Orthorhombic Ti2Ta2NbC5 from first principles

This crystal was derived from Zr2Ta2NbC5 (Imm2; itself made from TaC by substitution) by replacing Zr by Ti.

How was it computed?
GPAW relaxed the cell in PBEsol, with GPAW's PBE PAW data sets, plane waves to 550 eV, Gaussian smearing of 0.1 eV. A copy was also relaxed with the machine-learned potential SevenNet-l3i5.

Computing times, on virtual CPUs of a shared server
Method | k-points | One run
PBEsol (GPAW) | 10×10×10 | 6.1 min on 8 CPUs
r2SCAN+rVV10 (VASP) | 10×10×10 | not given
SevenNet-l3i5 | n/a | 1.4 s on 1 CPU
One run is the wall time to compute the 10-atom cell from scratch, at fixed geometry with those k-points, plus any analysis of its bands, orbitals and charges, which differs between methods.

The density of states is a broadened average over interpolated bands, and can be 20% or more from the value at the Fermi level itself. The formation energy's elemental references include diamond-cubic C.

Where are the atoms?
The crystal is orthorhombic (Imm2). Its primitive cell in JSON:
{"lattice_angstrom": [[-3.1096, 0.0, 0.0], [0.0, -4.3845, 0.0], [-1.5548, -2.1923, 7.7641]], "species": ["C", "C", "C", "C", "C", "Ti", "Ti", "Nb", "Ta", "Ta"], "fractional": [[0.0, 0.5, 0.9999], [0.5994, 0.0994, 0.8012], [0.1981, 0.6981, 0.6037], [0.8025, 0.3025, 0.395], [0.3999, 0.8999, 0.2001], [0.5996, 0.5996, 0.8008], [0.4007, 0.4007, 0.1987], [0.1994, 0.1994, 0.6013], [0.0002, 0.0002, 0.9997], [0.8002, 0.8002, 0.3997]]}

What is known of its stability?
At 0 K, SevenNet-l3i5 finds no imaginary vibration in a supercell of 80 atoms.

What does the calculation predict?
Method | Formation energy (eV/atom) | Volume per atom (Å³) | Bulk modulus (GPa) | Density of states at E_F (states/eV per atom)
PBEsol | −0.813 | 10.59 | n/a | 0.32
SevenNet-l3i5 | −0.775 | 10.89 | 297 | n/a

It has no band gap in PBEsol, and the states at the Fermi level are mainly Ti d and Ta d.